VMoC2 (P4/mmm)

VMoC2 was derived from TaNbC2 (P4/mmm; itself made from TaC by substitution) by replacing Ta by Zr, then replacing Zr by V, then replacing Nb by Mo.

Method
GPAW relaxed the cell in PBE, with GPAW's PBE PAW data sets, plane waves to 550 eV, Gaussian smearing of 0.1 eV. A copy was also relaxed with the machine-learned potential PET-MAD-S 1.6, r2SCAN (VASP) and LDA (VASP).

Computing times, on virtual CPUs of a shared server
Method | k-points | One run
PBE (GPAW) | 12×12×8 | 77 s on 2 CPUs
LDA (VASP) | 12×12×8 | not given
r2SCAN (VASP) | 12×12×8 | not given
PET-MAD-S 1.6 | n/a | under 1 s on 1 CPU
One run is the wall time to compute the 4-atom cell from scratch, at fixed geometry with those k-points, plus any analysis of its bands, orbitals and charges, which differs between methods.

The density of states is a broadened average over interpolated bands, and can be 20% or more from the value at the Fermi level itself. The formation energy's elemental references include diamond-cubic C.

Structure
The crystal is tetragonal (P4/mmm). Its primitive cell in fractional coordinates:
a, b, c = 3.028, 3.028, 4.267 Å; α, β, γ = 90°, 90°, 90°
C 0 0 0.5
C 0.5 0.5 0
Mo 0 0 0
V 0.5 0.5 0.5

Properties
Formation energy (eV/atom): PBE gives −0.185, PET-MAD-S 1.6 gives −0.231, r2SCAN gives −0.235, LDA gives −0.220
Volume per atom (Å³): PBE gives 9.78, PET-MAD-S 1.6 gives 9.74, r2SCAN gives 9.72, LDA gives 9.38
Bulk modulus (GPa): PBE gives 319, PET-MAD-S 1.6 gives 272
Density of states at E_F (states/eV per atom): PBE gives 0.57, r2SCAN gives 0.54, LDA gives 0.53
Shear modulus (GPa): PBE gives 194, PET-MAD-S 1.6 gives 141
Debye temperature from elasticity (K): PBE gives 800, PET-MAD-S 1.6 gives 683

It has no band gap in PBE, and the states at the Fermi level are mainly V d and Mo d.

Stability
At 0 K, PBE finds no imaginary vibration at the zone centre, though PET-MAD-S 1.6 finds it unstable, with imaginary vibration at the zone centre (down to 124i cm⁻¹).